Relaxed structures: CaMg2Sb2

A uniaxial stress strained CaMg2Sb2 along [11-20]. Positive strain is tensile. The atoms and the rest of the lattice relaxed, so that the only stress is the imposed one.

CaMg2Sb2 (P-3m1), relaxed in SG4 (VASP):
{"group": "P-3m1", "cell": {"a": 4.64, "c": 7.44}, "sites": [["Ca", "1a", 0, 0, 0], ["Mg", "2d", "1/3", "2/3", 0.3684], ["Sb", "2d", "1/3", "2/3", 0.7595]]}

CaMg2Sb2 (P-3m1), +0.5% uniaxial strain along [11-20], relaxed in r2SCAN (VASP):
{"group": "C2/m", "cell": {"a": 8.063, "b": 4.686, "c": 7.569, "beta": 90.04}, "sites": [["Ca", "2a", 0, 0, 0], ["Mg", "4i", 0.1672, 0.5, 0.6311], ["Sb", "4i", 0.1667, 0.5, 0.2464]]}

CaMg2Sb2 (P-3m1), +0.5% uniaxial strain along [11-20], relaxed in PBEsol (VASP):
{"group": "C2/m", "cell": {"a": 8.029, "b": 4.666, "c": 7.454, "beta": 90.05}, "sites": [["Ca", "2a", 0, 0, 0], ["Mg", "4i", 0.1673, 0.5, 0.632], ["Sb", "4i", 0.1667, 0.5, 0.2414]]}

CaMg2Sb2 (P-3m1), +0.5% uniaxial strain along [11-20], relaxed in SG4 (VASP):
{"group": "C2/m", "cell": {"a": 8.024, "b": 4.662, "c": 7.431, "beta": 90.06}, "sites": [["Ca", "2a", 0, 0, 0], ["Mg", "4i", 0.1673, 0.5, 0.632], ["Sb", "4i", 0.1666, 0.5, 0.2404]]}

CaMg2Sb2 (P-3m1), +0.5% uniaxial strain along [11-20], relaxed in BLYP (SIESTA):
{"group": "C2/m", "cell": {"a": 8.193, "b": 4.761, "c": 7.711, "beta": 90.02}, "sites": [["Ca", "2a", 0, 0, 0], ["Mg", "4i", 0.1671, 0.5, 0.6307], ["Sb", "4i", 0.1668, 0.5, 0.246]]}

CaMg2Sb2 (P-3m1), +1% uniaxial strain along [11-20], relaxed in r2SCAN (VASP):
{"group": "C2/m", "cell": {"a": 8.052, "b": 4.709, "c": 7.562, "beta": 90.07}, "sites": [["Ca", "2a", 0, 0, 0], ["Mg", "4i", 0.1677, 0.5, 0.6313], ["Sb", "4i", 0.1668, 0.5, 0.2464]]}

CaMg2Sb2 (P-3m1), +1% uniaxial strain along [11-20], relaxed in PBEsol (VASP):
{"group": "C2/m", "cell": {"a": 8.017, "b": 4.689, "c": 7.446, "beta": 90.09}, "sites": [["Ca", "2a", 0, 0, 0], ["Mg", "4i", 0.1678, 0.5, 0.6323], ["Sb", "4i", 0.1667, 0.5, 0.2413]]}

CaMg2Sb2 (P-3m1), +1% uniaxial strain along [11-20], relaxed in SG4 (VASP):
{"group": "C2/m", "cell": {"a": 8.012, "b": 4.686, "c": 7.422, "beta": 90.11}, "sites": [["Ca", "2a", 0, 0, 0], ["Mg", "4i", 0.1679, 0.5, 0.6323], ["Sb", "4i", 0.1666, 0.5, 0.2403]]}

CaMg2Sb2 (P-3m1), +1% uniaxial strain along [11-20], relaxed in BLYP (SIESTA):
{"group": "C2/m", "cell": {"a": 8.182, "b": 4.785, "c": 7.703, "beta": 90.04}, "sites": [["Ca", "2a", 0, 0, 0], ["Mg", "4i", 0.1675, 0.5, 0.6309], ["Sb", "4i", 0.167, 0.5, 0.246]]}

CaMg2Sb2 (P-3m1), +1.5% uniaxial strain along [11-20], relaxed in r2SCAN (VASP):
{"group": "C2/m", "cell": {"a": 8.04, "b": 4.732, "c": 7.554, "beta": 90.1}, "sites": [["Ca", "2a", 0, 0, 0], ["Mg", "4i", 0.1682, 0.5, 0.6316], ["Sb", "4i", 0.1669, 0.5, 0.2464]]}

CaMg2Sb2 (P-3m1), +1.5% uniaxial strain along [11-20], relaxed in PBEsol (VASP):
{"group": "C2/m", "cell": {"a": 8.005, "b": 4.712, "c": 7.438, "beta": 90.14}, "sites": [["Ca", "2a", 0, 0, 0], ["Mg", "4i", 0.1684, 0.5, 0.6326], ["Sb", "4i", 0.1667, 0.5, 0.2413]]}

CaMg2Sb2 (P-3m1), +1.5% uniaxial strain along [11-20], relaxed in SG4 (VASP):
{"group": "C2/m", "cell": {"a": 7.999, "b": 4.709, "c": 7.413, "beta": 90.16}, "sites": [["Ca", "2a", 0, 0, 0], ["Mg", "4i", 0.1685, 0.5, 0.6325], ["Sb", "4i", 0.1666, 0.5, 0.2403]]}

CaMg2Sb2 (P-3m1), +1.5% uniaxial strain along [11-20], relaxed in BLYP (SIESTA):
{"group": "C2/m", "cell": {"a": 8.171, "b": 4.809, "c": 7.696, "beta": 90.05}, "sites": [["Ca", "2a", 0, 0, 0], ["Mg", "4i", 0.1678, 0.5, 0.6312], ["Sb", "4i", 0.1672, 0.5, 0.246]]}

CaMg2Sb2 (P-3m1), +1.5% uniaxial strain along [11-20], other dimensions held, relaxed in r2SCAN (VASP):
{"group": "C2/m", "cell": {"a": 8.075, "b": 4.732, "c": 7.577, "beta": 90.0}, "sites": [["Ca", "2a", 0, 0, 0], ["Mg", "4i", 0.1678, 0.5, 0.6315], ["Sb", "4i", 0.1669, 0.5, 0.2468]]}

CaMg2Sb2 (P-3m1), +1.5% uniaxial strain along [11-20], other dimensions held, relaxed in PBEsol (VASP):
{"group": "C2/m", "cell": {"a": 8.041, "b": 4.712, "c": 7.463, "beta": 90.0}, "sites": [["Ca", "2a", 0, 0, 0], ["Mg", "4i", 0.168, 0.5, 0.6325], ["Sb", "4i", 0.1668, 0.5, 0.2417]]}

CaMg2Sb2 (P-3m1), +1.5% uniaxial strain along [11-20], other dimensions held, relaxed in SG4 (VASP):
{"group": "C2/m", "cell": {"a": 8.035, "b": 4.709, "c": 7.44, "beta": 90.0}, "sites": [["Ca", "2a", 0, 0, 0], ["Mg", "4i", 0.1681, 0.5, 0.6325], ["Sb", "4i", 0.1666, 0.5, 0.2408]]}

CaMg2Sb2 (P-3m1), +1.5% uniaxial strain along [11-20], other dimensions held, relaxed in BLYP (SIESTA):
{"group": "C2/m", "cell": {"a": 8.206, "b": 4.809, "c": 7.719, "beta": 90.0}, "sites": [["Ca", "2a", 0, 0, 0], ["Mg", "4i", 0.1676, 0.5, 0.6312], ["Sb", "4i", 0.1672, 0.5, 0.2464]]}
